Relaxed structures: SnHgSe2

In a sheet of SnHgSe2, every Hg atom was replaced by Zn or Cd. Each began in the structure of SnHgSe2, and the atoms and the in-plane lattice relaxed within its symmetry.

A sheet of SnHgSe2, relaxed in r2SCAN (VASP):
4
Lattice="5.948 -0.0122 0 -1.3104 3.7365 0 0 0 16.1916" pbc="T T F"
Se 2.874 1.008 6.421
Hg 3.609 3.364 7.496
Sn 1.346 0.472 8.434
Se 1.446 2.605 9.906

A sheet of SnHgSe2, relaxed in PBEsol (VASP):
4
Lattice="5.8969 -0.028 0 -1.3091 3.7329 0 0 0 16.1916" pbc="T T F"
Se 2.866 1.005 6.408
Hg 3.48 3.316 7.608
Sn 1.312 0.46 8.399
Se 1.517 2.628 9.842

A sheet of SnHgSe2, relaxed in LDA (GPAW):
4
Lattice="5.8332 -0.0247 0 -1.2931 3.6872 0 0 0 16.1916" pbc="T T F"
Se 2.839 0.996 6.421
Hg 3.427 3.272 7.643
Sn 1.288 0.452 8.385
Se 1.526 2.606 9.808

A sheet of SnHgSe2, relaxed in SCAN (GPAW):
4
Lattice="5.9098 -0.0176 0 -1.3054 3.7223 0 0 0 16.1916" pbc="T T F"
Se 2.865 1.005 6.428
Hg 3.583 3.347 7.5
Sn 1.326 0.465 8.43
Se 1.435 2.593 9.899

A sheet of SnZnSe2, relaxed in r2SCAN (VASP):
4
Lattice="5.56 -0.1366 0 -1.3031 3.7158 0 0 0 16.3363" pbc="T T F"
Se 2.89 1.013 6.499
Zn 2.972 3.129 7.727
Sn 1.14 0.4 8.372
Se 1.512 2.616 9.782

A sheet of SnZnSe2, relaxed in PBEsol (VASP):
4
Lattice="5.5212 -0.135 0 -1.2936 3.6888 0 0 0 16.3363" pbc="T T F"
Se 2.88 1.01 6.488
Zn 2.935 3.1 7.743
Sn 1.128 0.395 8.362
Se 1.513 2.602 9.788

A sheet of SnZnSe2, relaxed in LDA (GPAW):
4
Lattice="5.4439 -0.1342 0 -1.2762 3.6391 0 0 0 16.3363" pbc="T T F"
Se 2.842 0.997 6.506
Zn 2.896 3.059 7.747
Sn 1.102 0.386 8.358
Se 1.495 2.568 9.769

A sheet of SnCdSe2, relaxed in PBEsol (VASP):
4
Lattice="5.8968 -0.0491 0 -1.3222 3.7703 0 0 0 16.4754" pbc="T T F"
Se 2.939 1.031 6.504
Cd 3.331 3.285 7.81
Sn 1.301 0.456 8.446
Se 1.578 2.67 9.887

A sheet of SnCdSe2, relaxed in LDA (GPAW):
4
Lattice="5.8141 -0.0491 0 -1.3041 3.7188 0 0 0 16.4754" pbc="T T F"
Se 2.902 1.018 6.524
Cd 3.287 3.241 7.815
Sn 1.271 0.446 8.442
Se 1.56 2.635 9.866

A sheet of SnCdSe2, relaxed in SCAN (GPAW):
4
Lattice="5.8959 -0.0555 0 -1.326 3.7813 0 0 0 16.4754" pbc="T T F"
Se 2.933 1.028 6.517
Cd 3.352 3.299 7.796
Sn 1.295 0.454 8.451
Se 1.56 2.67 9.882

A sheet of SnCdSe2, held on the lattice of SnHgSe2, relaxed in r2SCAN (VASP):
4
Lattice="5.9482 -0.012 0 -1.3103 3.7364 0 0 0 16.1916" pbc="T T F"
Se 2.938 1.03 6.4
Cd 3.407 3.293 7.695
Sn 1.323 0.464 8.359
Se 1.607 2.661 9.803

A sheet of SnCdSe2, held on the lattice of SnHgSe2, relaxed in PBEsol (VASP):
4
Lattice="5.8957 -0.0286 0 -1.3092 3.7332 0 0 0 16.1916" pbc="T T F"
Se 2.929 1.027 6.398
Cd 3.347 3.27 7.712
Sn 1.302 0.457 8.349
Se 1.594 2.655 9.798

A sheet of SnCdSe2, held on the lattice of SnHgSe2, relaxed in LDA (GPAW):
4
Lattice="5.8321 -0.0251 0 -1.2931 3.6872 0 0 0 16.1916" pbc="T T F"
Se 2.908 1.02 6.423
Cd 3.316 3.233 7.726
Sn 1.276 0.448 8.338
Se 1.578 2.624 9.771

A sheet of SnCdSe2, held on the lattice of SnHgSe2, relaxed in SCAN (GPAW):
4
Lattice="5.9097 -0.0179 0 -1.3055 3.7228 0 0 0 16.1916" pbc="T T F"
Se 2.929 1.027 6.409
Cd 3.39 3.279 7.704
Sn 1.301 0.456 8.35
Se 1.588 2.647 9.793
